Relaxed structures from a DFT study of β-Ga2O3 (C2/m) with Sn on 8.33% of the Ga sites (3.2×10²¹ cm⁻³); periodic array of neutral dopants, site beside 6 O, at the undoped r2SCAN lattice

They can include metastable forms, forms that only their symmetry keeps from distorting, and reference structures, such as a clean host or a free molecule. Many lattices were held, and may come from another functional.

A doped cell (11 Ga, 18 O and 1 Sn atoms), relaxed in r2SCAN on the undoped crystal's lattice:
30
Lattice="-1.3886 0 5.6408 6.1282 4.5596 0.0024 -6.1282 4.5596 -0.0024" pbc="T T T"
O 1.97 3.04 0.331
O -4.082 4.562 0.322
O 2.046 6.077 0.324
Ga -2.207 1.567 1.037
Ga -2.207 4.512 1.037
Sn -2.211 7.599 1.093
O -0.311 1.497 1.396
O -0.311 4.582 1.396
O -0.199 7.599 1.395
Ga 0.649 3.04 1.674
Ga -5.35 4.587 1.671
Ga 0.778 6.052 1.674
O -2.595 3.04 2.208
O 3.486 4.658 2.26
O -2.642 5.981 2.258
O 1.207 3.04 3.432
O -4.929 4.553 3.446
O 1.2 6.086 3.448
Ga -2.1 3.04 3.974
Ga 4.054 4.586 4.011
Ga -2.074 6.053 4.009
O -1.1 7.599 4.227
O -1.081 1.537 4.268
O -1.081 4.543 4.268
Ga 0.807 1.508 4.56
Ga 0.807 4.571 4.56
Ga 0.815 7.599 4.587
O -3.413 3.04 5.297
O 2.704 4.592 5.296
O -3.424 6.047 5.294

A doped cell (11 Ga, 18 O and 1 Sn atoms), relaxed in r2SCAN on the undoped crystal's lattice:
30
Lattice="-1.3886 0 5.6408 6.1282 4.5596 0.0024 -6.1282 4.5596 -0.0024" pbc="T T T"
O 2.128 3.04 0.259
O -4.107 4.555 0.344
O 2.022 6.084 0.346
Ga -2.161 7.599 1.031
Ga -2.257 1.503 1.052
Ga -2.257 4.577 1.052
O -0.375 1.416 1.375
O -0.375 4.663 1.375
O -0.291 7.599 1.382
Sn 0.726 3.04 1.67
Ga -5.41 4.528 1.674
Ga 0.718 6.111 1.677
O -2.572 3.04 2.208
O 3.508 4.537 2.209
O -2.62 6.102 2.206
O -4.92 4.547 3.437
O 1.208 6.093 3.44
O 1.297 3.04 3.545
Ga -2.103 3.04 3.987
Ga 4.044 4.566 3.972
Ga -2.085 6.073 3.97
O -1.064 1.53 4.247
O -1.064 4.55 4.247
O -1.085 7.599 4.252
Ga 0.851 1.486 4.6
Ga 0.851 4.593 4.6
Ga 0.819 7.599 4.593
O -3.424 3.04 5.304
O 2.731 4.588 5.299
O -3.397 6.051 5.297
